Relaxed structures: GeSiCSn

In GeSiCSn, every Ge atom was replaced by Hf or Pb. Each began in the structure of GeSiCSn, and the atoms and the lattice relaxed within its symmetry.

GeSiCSn (Pmm2), unstable to distortion according to a learned potential, relaxed in PBE (GPAW):
{"group": "Pmm2", "cell": {"a": 3.179, "b": 4.037, "c": 5.831}, "sites": [["C", "1b", 0, 0.5, 0.7246], ["Ge", "1c", 0.5, 0, 0.3144], ["Si", "1d", 0.5, 0.5, 0.5504], ["Sn", "1a", 0, 0, 0.9106]]}

HfSiCSn (Pmm2), held on the lattice of GeSiCSn, relaxed in PBE (GPAW):
{"group": "Pmm2", "cell": {"a": 3.18, "b": 4.038, "c": 5.829}, "sites": [["C", "1b", 0, 0.5, 0.7355], ["Hf", "1c", 0.5, 0, 0.2966], ["Si", "1d", 0.5, 0.5, 0.5721], ["Sn", "1a", 0, 0, 0.8958]]}
